Relaxed structures: SiGe

Films of SiGe with (100) faces were cut to different thicknesses. Hydrogen caps every broken bond. The in-plane lattice was held at the bulk's, and all atoms relaxed.

The (100) surface of SiGe (Iba2), 6.8 Å film, hydrogen-capped, relaxed in r2SCAN (VASP):
24
Lattice="6.7962 0 0 0 6.7868 0 0 0 20.2807" pbc="T T F"
H 6.606 0.732 6.455
H 3.637 2.667 6.479
H 0.19 4.126 6.455
H 3.159 6.06 6.479
Ge 6.061 1.015 7.864
Si 4.109 2.367 7.862
Ge 0.735 4.409 7.864
Si 2.687 5.761 7.862
Ge 2.662 1.026 9.132
Ge 4.135 4.419 9.132
Si 0.679 2.373 9.155
Si 6.117 5.766 9.155
Ge 4.135 1.026 11.148
Si 6.117 2.373 11.126
Ge 2.662 4.419 11.148
Si 0.679 5.766 11.126
Ge 0.735 1.015 12.417
Si 2.687 2.367 12.419
Ge 6.061 4.409 12.417
Si 4.109 5.761 12.419
H 0.19 0.732 13.826
H 3.159 2.667 13.802
H 6.606 4.126 13.826
H 3.637 6.06 13.802

The (100) surface of SiGe (Iba2), 6.8 Å film, hydrogen-capped, relaxed in LDA (CP2K):
24
Lattice="6.6987 0 0 0 6.6979 0 0 0 20.2807" pbc="T T F"
H 6.529 0.725 6.493
H 3.551 2.635 6.512
H 0.169 4.074 6.493
H 3.148 5.984 6.512
Ge 5.981 1.004 7.883
Si 4.041 2.33 7.892
Ge 0.718 4.353 7.883
Si 2.658 5.678 7.892
Ge 2.612 0.999 9.159
Si 0.675 2.354 9.173
Ge 4.086 4.348 9.159
Si 6.023 5.703 9.173
Ge 4.086 0.999 11.121
Si 6.023 2.354 11.108
Ge 2.612 4.348 11.121
Si 0.675 5.703 11.108
Ge 0.718 1.004 12.397
Si 2.658 2.33 12.389
Ge 5.981 4.353 12.397
Si 4.041 5.678 12.389
H 0.169 0.725 13.788
H 3.148 2.635 13.768
H 6.529 4.074 13.788
H 3.551 5.984 13.768

The (100) surface of SiGe (Iba2), 10.2 Å film, hydrogen-capped, relaxed in r2SCAN (VASP):
32
Lattice="6.7962 0 0 0 6.7868 0 0 0 23.6652" pbc="T T F"
H 6.611 0.742 6.448
H 0.186 4.135 6.448
H 3.635 2.659 6.472
H 3.162 6.052 6.472
Ge 6.064 1.018 7.858
Si 4.108 2.362 7.855
Ge 0.732 4.412 7.858
Si 2.688 5.756 7.855
Ge 2.658 1.019 9.129
Ge 4.138 4.412 9.129
Si 0.681 2.379 9.153
Si 6.115 5.772 9.153
Si 6.144 2.377 11.14
Si 0.653 5.771 11.14
Ge 4.11 1.018 11.163
Ge 2.686 4.411 11.163
Ge 0.712 1.018 12.502
Si 2.746 2.377 12.525
Ge 6.085 4.411 12.502
Si 4.051 5.771 12.525
Ge 6.056 1.019 14.536
Si 4.079 2.379 14.512
Ge 0.74 4.412 14.536
Si 2.717 5.772 14.512
Ge 2.666 1.018 15.807
Si 0.71 2.362 15.81
Ge 4.13 4.412 15.807
Si 6.086 5.756 15.81
H 3.212 0.742 17.218
H 0.236 2.659 17.193
H 3.584 4.135 17.218
H 6.56 6.052 17.193

The (100) surface of SiGe (Iba2), 10.2 Å film, hydrogen-capped, relaxed in LDA (CP2K):
32
Lattice="6.6987 0 0 0 6.6979 0 0 0 23.6652" pbc="T T F"
H 6.531 0.73 6.508
H 3.551 2.626 6.525
H 0.167 4.079 6.508
H 3.148 5.975 6.525
Ge 5.984 1.009 7.9
Si 4.04 2.326 7.906
Ge 0.714 4.358 7.9
Si 2.659 5.675 7.906
Ge 2.61 0.994 9.178
Si 0.678 2.362 9.195
Ge 4.088 4.343 9.178
Si 6.021 5.711 9.195
Si 6.053 2.35 11.148
Si 0.646 5.699 11.148
Ge 4.058 0.998 11.162
Ge 2.64 4.347 11.162
Ge 0.709 0.998 12.503
Si 2.704 2.35 12.517
Ge 5.99 4.347 12.503
Si 3.995 5.699 12.517
Ge 5.96 0.994 14.487
Si 4.027 2.362 14.471
Ge 0.739 4.343 14.487
Si 2.672 5.711 14.471
Ge 2.635 1.009 15.765
Si 0.691 2.326 15.759
Ge 4.064 4.358 15.765
Si 6.008 5.675 15.759
H 0.201 2.626 17.14
H 6.497 5.975 17.14
H 3.182 0.73 17.157
H 3.517 4.079 17.157

The (100) surface of SiGe (Iba2), 13.5 Å film, hydrogen-capped, relaxed in r2SCAN (VASP):
40
Lattice="6.7962 0 0 0 6.7868 0 0 0 27.0497" pbc="T T F"
H 6.611 0.743 6.437
H 0.186 4.137 6.437
H 3.632 2.655 6.464
H 3.165 6.049 6.464
Ge 6.064 1.018 7.849
Si 4.107 2.362 7.847
Ge 0.732 4.412 7.849
Si 2.689 5.755 7.847
Ge 2.657 1.018 9.123
Si 0.682 2.378 9.144
Ge 4.139 4.411 9.123
Si 6.115 5.772 9.144
Si 6.144 2.374 11.132
Si 0.652 5.767 11.132
Ge 4.108 1.022 11.159
Ge 2.688 4.415 11.159
Ge 0.714 1.013 12.499
Si 2.744 2.384 12.525
Ge 6.082 4.406 12.499
Si 4.052 5.778 12.525
Si 4.052 2.384 14.525
Si 2.744 5.778 14.525
Ge 6.082 1.013 14.551
Ge 0.714 4.406 14.551
Ge 2.688 1.022 15.891
Si 0.652 2.374 15.918
Ge 4.108 4.415 15.891
Si 6.144 5.767 15.918
Ge 4.139 1.018 17.927
Si 6.115 2.378 17.905
Ge 2.657 4.411 17.927
Si 0.682 5.772 17.905
Ge 0.732 1.018 19.201
Si 2.689 2.362 19.203
Ge 6.064 4.412 19.201
Si 4.107 5.755 19.203
H 0.186 0.743 20.612
H 3.165 2.655 20.586
H 6.611 4.137 20.612
H 3.632 6.049 20.586

The (100) surface of SiGe (Iba2), 13.5 Å film, hydrogen-capped, relaxed in LDA (CP2K):
40
Lattice="6.6987 0 0 0 6.6979 0 0 0 27.0497" pbc="T T F"
H 6.529 0.73 6.521
H 3.547 2.625 6.541
H 0.169 4.079 6.521
H 3.152 5.974 6.541
Ge 5.983 1.008 7.914
Si 4.038 2.325 7.921
Ge 0.716 4.357 7.914
Si 2.661 5.674 7.921
Ge 2.608 0.992 9.195
Si 0.678 2.361 9.209
Ge 4.091 4.341 9.195
Si 6.021 5.71 9.209
Ge 4.056 1.004 11.181
Si 6.054 2.348 11.163
Ge 2.643 4.353 11.181
Si 0.645 5.697 11.163
Ge 0.712 0.993 12.524
Si 2.7 2.36 12.541
Ge 5.987 4.341 12.524
Si 3.999 5.709 12.541
Ge 5.987 0.993 14.526
Si 3.999 2.36 14.509
Ge 0.712 4.341 14.526
Si 2.7 5.709 14.509
Ge 2.643 1.004 15.869
Si 0.645 2.348 15.887
Ge 4.056 4.353 15.869
Si 6.054 5.697 15.887
Si 6.021 2.361 17.84
Si 0.678 5.71 17.84
Ge 4.091 0.992 17.854
Ge 2.608 4.341 17.854
Ge 0.716 1.008 19.136
Si 2.661 2.325 19.128
Ge 5.983 4.357 19.136
Si 4.038 5.674 19.128
H 0.169 0.73 20.528
H 3.152 2.625 20.509
H 6.529 4.079 20.528
H 3.547 5.974 20.509
